Relaxed structures: WPt6Cu5

In WPt6Cu5, a fraction x of the Pt atoms was replaced by Ni. Every composition used one cell of 12 atoms with 6 of these sites, and the atoms and the lattice relaxed.

WPt6Cu5 (Cmmm), relaxed in PBEsol (VASP):
{"group": "Cmmm", "cell": {"a": 3.882, "b": 11.648, "c": 7.228}, "sites": [["Cu", "2d", 0, 0, 0.5], ["Cu", "4i", 0, 0.3332, 0], ["Cu", "4j", 0, 0.3355, 0.5], ["Pt", "4l", 0, 0.5, 0.2464], ["Pt", "8n", 0, 0.1668, 0.2507], ["W", "2a", 0, 0, 0]]}

WNi2Pt4Cu5 (Cm), relaxed in PBEsol (VASP):
{"group": "Cm", "cell": {"a": 11.341, "b": 3.765, "c": 7.23, "beta": 90.34}, "sites": [["Cu", "2a", 0.0013, 0, 0.5014], ["Cu", "2a", 0.1616, 0.5, 0.4998], ["Cu", "2a", 0.1678, 0.5, 0.9992], ["Cu", "2a", 0.3318, 0, 0.0006], ["Cu", "2a", 0.3355, 0, 0.4997], ["Ni", "2a", 0.0002, 0.5, 0.7595], ["Ni", "2a", 0.1661, 0, 0.2475], ["Pt", "2a", 0.0053, 0.5, 0.2453], ["Pt", "2a", 0.1624, 0, 0.748], ["Pt", "2a", 0.3279, 0.5, 0.2534], ["Pt", "2a", 0.3384, 0.5, 0.7482], ["W", "2a", 0.0016, 0, 0.9972]]}

WNi3Pt3Cu5 (Cm), relaxed in PBEsol (VASP):
{"group": "Cm", "cell": {"a": 11.23, "b": 3.722, "c": 7.157, "beta": 90.73}, "sites": [["Cu", "2a", 0.0032, 0, 0.4905], ["Cu", "2a", 0.1627, 0.5, 0.4934], ["Cu", "2a", 0.1676, 0.5, 0.0059], ["Cu", "2a", 0.3312, 0, 0.0046], ["Cu", "2a", 0.3352, 0, 0.4976], ["Ni", "2a", 0.0035, 0.5, 0.243], ["Ni", "2a", 0.1631, 0, 0.2463], ["Ni", "2a", 0.3338, 0.5, 0.7532], ["Pt", "2a", 0.1721, 0, 0.7472], ["Pt", "2a", 0.3327, 0.5, 0.2541], ["Pt", "2a", 0.494, 0, 0.7536], ["W", "2a", 0.0008, 0, 0.0106]]}

WNi5PtCu5 (Cm), relaxed in PBEsol (VASP):
{"group": "Cm", "cell": {"a": 10.973, "b": 3.649, "c": 6.955, "beta": 90.32}, "sites": [["Cu", "2a", 0.0031, 0, 0.5057], ["Cu", "2a", 0.1612, 0.5, 0.5064], ["Cu", "2a", 0.1689, 0.5, 0.993], ["Cu", "2a", 0.3297, 0, 0.9908], ["Cu", "2a", 0.3347, 0, 0.5109], ["Ni", "2a", 0, 0.5, 0.7555], ["Ni", "2a", 0.0041, 0.5, 0.2424], ["Ni", "2a", 0.1625, 0, 0.2487], ["Ni", "2a", 0.1656, 0, 0.7487], ["Ni", "2a", 0.335, 0.5, 0.7491], ["Pt", "2a", 0.3328, 0.5, 0.2549], ["W", "2a", 0.0022, 0, 0.9939]]}

WNi6Cu5 (Cmmm), relaxed in PBEsol (VASP):
{"group": "Cmmm", "cell": {"a": 3.621, "b": 10.827, "c": 6.834}, "sites": [["Cu", "2d", 0, 0, 0.5], ["Cu", "4i", 0, 0.329, 0], ["Cu", "4j", 0, 0.3348, 0.5], ["Ni", "4l", 0, 0.5, 0.2461], ["Ni", "8n", 0, 0.1658, 0.2512], ["W", "2a", 0, 0, 0]]}
